Relaxed structures: YCuAs2

Films of YCuAs2 with (100) faces were cut to different thicknesses. Each has the bulk's composition, and bare surfaces. The in-plane lattice was held at the bulk's, and all atoms relaxed.

The (100) surface of YCuAs2 (P4/nmm), 3.9 Å film, relaxed in r2SCAN (VASP):
8
Lattice="3.8869 0 0 0 9.9193 0 0 0 14.9303" pbc="T T F"
As 1.943 5.752 5.798
As 0 0.372 6.722
Cu 0 4.639 6.741
Y 0 7.479 6.925
Y 1.943 2.44 8.006
Cu 1.943 5.28 8.189
As 1.943 9.547 8.208
As 0 4.168 9.132

The (100) surface of YCuAs2 (P4/nmm), 5.8 Å film, relaxed in r2SCAN (VASP):
12
Lattice="3.8869 0 0 0 9.9193 0 0 0 16.8605" pbc="T T F"
As 1.943 6.241 6.221
As 0 0.121 6.466
Y 1.943 2.315 6.595
Cu 0 5.056 6.848
As 1.943 0.074 8.43
As 0 3.224 8.43
Cu 1.943 5.163 8.43
Y 0 7.696 8.43
Cu 0 5.056 10.013
Y 1.943 2.315 10.265
As 0 0.121 10.394
As 1.943 6.241 10.64

The (100) surface of YCuAs2 (P4/nmm), 7.7 Å film, relaxed in r2SCAN (VASP):
16
Lattice="3.8869 0 0 0 9.9193 0 0 0 18.7908" pbc="T T F"
As 1.943 5.758 6.173
As 0 0.11 6.372
Y 1.943 2.55 6.786
Cu 0 4.779 7.008
As 1.943 0.015 8.026
Y 0 7.491 7.951
Cu 1.943 4.894 8.58
As 0 3.102 8.772
As 1.943 6.818 10.018
Cu 0 5.025 10.211
Y 1.943 2.428 10.84
As 0 9.904 10.765
Cu 1.943 5.14 11.783
Y 0 7.369 12.005
As 1.943 9.809 12.418
As 0 4.161 12.618
